Relaxed structures: HfTiCu

The outermost plane of Cu on both faces of a (110) film of HfTiCu was replaced by Pd, Ag or Au. The film has 15 atoms in its cell. They relaxed, at the in-plane lattice that an earlier step gave it.

A (110) film of HfTiCu, about 11 Å thick, relaxed in PBEsol:
15
Lattice="5.7571 -0.0001 0 -1.6037 3.9868 0 0 0 21.5944" pbc="T T F"
Hf -0.728 2.023 6.526
Ti 2.295 3.239 6.615
Cu 1.699 0.683 6.65
Hf 0.012 0.005 8.643
Ti 3.167 1.274 8.623
Cu 0.901 2.679 8.642
Cu 1.746 0.702 10.797
Hf -0.799 1.995 10.797
Ti 2.338 3.256 10.797
Hf 0.012 0.005 12.952
Ti 3.167 1.274 12.971
Cu 0.901 2.679 12.952
Cu 1.699 0.683 14.944
Ti 2.295 3.239 14.979
Hf -0.728 2.023 15.069

A (110) film of HfTiCu, about 11 Å thick, relaxed in r2SCAN:
15
Lattice="5.7571 -0.0001 0 -1.6037 3.9868 0 0 0 21.5944" pbc="T T F"
Hf -0.72 2.026 6.453
Ti 2.292 3.238 6.548
Cu 1.699 0.683 6.59
Hf 0.015 0.006 8.611
Ti 3.167 1.274 8.593
Cu 0.9 2.678 8.58
Cu 1.742 0.701 10.797
Hf -0.797 1.995 10.797
Ti 2.329 3.253 10.797
Hf 0.015 0.006 12.983
Ti 3.167 1.274 13.002
Cu 0.9 2.678 13.015
Cu 1.699 0.683 15.004
Ti 2.292 3.238 15.047
Hf -0.72 2.026 15.142

A (110) film of HfTiCu, about 11 Å thick, with Pd for the outermost Cu, spin-polarized, relaxed in PBEsol:
15
Lattice="5.7571 -0.0001 0 -1.6037 3.9868 0 0 0 21.5439" pbc="T T F"
Pd 1.695 0.682 6.543
Hf -0.722 2.025 6.457
Ti 2.303 3.242 6.547
Ti 3.17 1.275 8.602
Cu 0.902 2.679 8.621
Hf 4.152 3.986 8.615
Cu 1.743 0.701 10.772
Hf -0.792 1.997 10.772
Ti 2.337 3.256 10.772
Ti 3.17 1.275 12.942
Cu 0.902 2.679 12.923
Hf 4.152 3.986 12.929
Pd 1.695 0.682 15.001
Ti 2.303 3.242 14.997
Hf -0.722 2.025 15.087

A (110) film of HfTiCu, about 11 Å thick, with Pd for the outermost Cu, spin-polarized, relaxed in r2SCAN (doubtful):
15
Lattice="5.7571 -0.0001 0 -1.6037 3.9868 0 0 0 21.5439" pbc="T T F"
Hf -0.767 2.007 6.374
Pd 1.667 0.671 6.505
Ti 2.358 3.264 6.451
Hf 0.005 0.002 8.592
Ti 3.167 1.274 8.571
Cu 0.913 2.683 8.599
Cu 1.746 0.702 10.772
Hf -0.788 1.999 10.772
Ti 2.336 3.256 10.772
Cu 0.913 2.683 12.945
Hf 0.005 0.002 12.952
Ti 3.167 1.274 12.972
Pd 1.667 0.671 15.039
Ti 2.358 3.264 15.093
Hf -0.767 2.007 15.169

A (110) film of HfTiCu, about 11 Å thick, with Au for the outermost Cu, spin-polarized, relaxed in PBEsol:
15
Lattice="5.7571 -0.0001 0 -1.6037 3.9868 0 0 0 21.5439" pbc="T T F"
Hf -0.802 1.993 6.42
Au 1.695 0.682 6.474
Ti 2.353 3.262 6.523
Hf 0.007 0.003 8.621
Ti 3.18 1.279 8.619
Cu 0.907 2.681 8.631
Cu 1.745 0.702 10.772
Hf -0.784 2.001 10.772
Ti 2.339 3.257 10.772
Hf 0.007 0.003 12.923
Ti 3.18 1.279 12.925
Cu 0.907 2.681 12.913
Ti 2.353 3.262 15.021
Au 1.695 0.682 15.07
Hf -0.802 1.993 15.124

A (110) film of HfTiCu, about 11 Å thick, with Au for the outermost Cu, spin-polarized, relaxed in r2SCAN:
15
Lattice="5.7571 -0.0001 0 -1.6037 3.9868 0 0 0 21.5439" pbc="T T F"
Hf 4.939 1.987 6.34
Au 1.678 0.675 6.418
Ti 2.376 3.272 6.439
Hf 0.009 0.004 8.592
Ti 3.18 1.279 8.586
Cu 0.91 2.682 8.611
Cu 1.749 0.703 10.772
Hf -0.779 2.002 10.772
Ti 2.34 3.257 10.772
Cu 0.91 2.682 12.933
Hf 0.009 0.004 12.952
Ti 3.18 1.279 12.958
Au 1.678 0.675 15.126
Ti 2.376 3.272 15.105
Hf 4.939 1.987 15.204
